HfZr2TaO8 (P-4m2)

This crystal was derived from HfZr2TiO8 (P-4m2; itself made from ZrO2 by substitution) by replacing Ti by Ta.

The geometry is from PBEsol (VASP, 520 eV cutoff) under symmetry constraints. Values from the machine-learned potential SevenNet-0 follow a separate relaxation.

Computing times, on virtual CPUs of a shared server
Method | k-points | One run
PBEsol (VASP) | 9×9×3 | 3.1 min on 1 CPU
SevenNet-0 | n/a | under 1 s on 1 CPU
One run is the wall time to compute the 12-atom cell from scratch, at fixed geometry with those k-points, plus any analysis of its bands, orbitals and charges, which differs between methods.

The density of states is a broadened average over interpolated bands, and can be 20% or more from the value at the Fermi level itself. The orbitals' densities at the program's own Fermi level add up to more than the PBEsol density of states. Two such values in three are over 10% too low, and some by half.

The crystal is tetragonal (P-4m2). Its primitive cell in extended XYZ format, in Å:
12
Lattice="3.5671 0 0 0 3.5671 0 0 0 10.1978" pbc="T T T"
O 0 1.784 1.508
O 0 1.784 4.102
O 1.784 0 3.645
O 1.784 0 1.041
O 0 1.784 6.553
O 0 1.784 9.156
O 1.784 0 8.69
O 1.784 0 6.096
Ta 0 0 5.099
Zr 1.784 1.784 2.565
Zr 1.784 1.784 7.632
Hf 0 0 0

At 0 K, SevenNet-0 finds a vibration that is very soft or unstable.

Property | PBEsol | SevenNet-0
Formation energy (eV/atom) | −3.282 | −3.155
Volume per atom (Å³) | 10.81 | 11.35
Density of states within 0.4 eV of E_F (states/eV per atom) | 0.30 | n/a

It has no band gap in PBEsol, and the states at the Fermi level are mainly Ta d.